Relaxed structures: Tl3BO3

In Tl3BO3, every Tl atom was replaced by K, In or Cs. Each began in the structure of Tl3BO3, and the atoms and the lattice relaxed within its symmetry.

Tl3BO3 (P63/m), relaxed in PBEsol (our DFT code):
{"group": "P6_3/m", "cell": {"a": 9.22, "c": 3.703}, "sites": [["B", "2c", "1/3", "2/3", 0.25], ["O", "6h", 0.1602, 0.593, 0.25], ["Tl", "6h", 0.0536, 0.703, 0.75]]}

Tl3BO3 (P63/m), relaxed in LDA (CP2K):
{"group": "P6_3/m", "cell": {"a": 9.084, "c": 3.656}, "sites": [["B", "2c", "1/3", "2/3", 0.25], ["O", "6h", 0.1583, 0.5917, 0.25], ["Tl", "6h", 0.0553, 0.7074, 0.75]]}

K3BO3 (P63/m), relaxed in PBEsol (our DFT code):
{"group": "P6_3/m", "cell": {"a": 9.744, "c": 3.931}, "sites": [["B", "2c", "1/3", "2/3", 0.25], ["K", "6h", 0.1115, 0.6689, 0.75], ["O", "6h", 0.1908, 0.5227, 0.25]]}

K3BO3 (P63/m), relaxed in LDA (CP2K):
{"group": "P6_3/m", "cell": {"a": 9.608, "c": 3.815}, "sites": [["B", "2c", "1/3", "2/3", 0.25], ["K", "6h", 0.1109, 0.6705, 0.75], ["O", "6h", 0.1888, 0.5222, 0.25]]}

In3BO3 (P63/m), relaxed in PBEsol (our DFT code):
{"group": "P6_3/m", "cell": {"a": 8.805, "c": 3.476}, "sites": [["B", "2c", "1/3", "2/3", 0.25], ["In", "6h", 0.0374, 0.7061, 0.75], ["O", "6h", 0.1521, 0.5882, 0.25]]}

In3BO3 (P63/m), relaxed in LDA (CP2K):
{"group": "P6_3/m", "cell": {"a": 8.481, "c": 3.481}, "sites": [["B", "2c", "1/3", "2/3", 0.25], ["In", "6h", 0.0329, 0.7139, 0.75], ["O", "6h", 0.1468, 0.5902, 0.25]]}

Cs3BO3 (P63/m), relaxed in PBEsol (our DFT code):
{"group": "P6_3/m", "cell": {"a": 10.511, "c": 4.218}, "sites": [["B", "2c", "1/3", "2/3", 0.25], ["Cs", "6h", 0.1115, 0.6856, 0.75], ["O", "6h", 0.1942, 0.5413, 0.25]]}

Cs3BO3 (P63/m), relaxed in LDA (CP2K):
{"group": "P6_3/m", "cell": {"a": 10.294, "c": 4.085}, "sites": [["B", "2c", "1/3", "2/3", 0.25], ["Cs", "6h", 0.1125, 0.6957, 0.75], ["O", "6h", 0.1896, 0.5427, 0.25]]}

K3BO3 (P63/m), held on the lattice of Tl3BO3, relaxed in r2SCAN (our DFT code):
{"group": "P6_3/m", "cell": {"a": 9.319, "c": 3.737}, "sites": [["B", "2c", "1/3", "2/3", 0.25], ["K", "6h", 0.1116, 0.6881, 0.75], ["O", "6h", 0.1834, 0.5206, 0.25]]}

K3BO3 (P63/m), held on the lattice of Tl3BO3, relaxed in PBEsol (our DFT code):
{"group": "P6_3/m", "cell": {"a": 9.219, "c": 3.703}, "sites": [["B", "2c", "1/3", "2/3", 0.25], ["K", "6h", 0.1126, 0.6904, 0.75], ["O", "6h", 0.1814, 0.5188, 0.25]]}

K3BO3 (P63/m), held on the lattice of Tl3BO3, relaxed in LDA (CP2K):
{"group": "P6_3/m", "cell": {"a": 9.083, "c": 3.656}, "sites": [["B", "2c", "1/3", "2/3", 0.25], ["K", "6h", 0.1142, 0.6933, 0.75], ["O", "6h", 0.1784, 0.5193, 0.25]]}
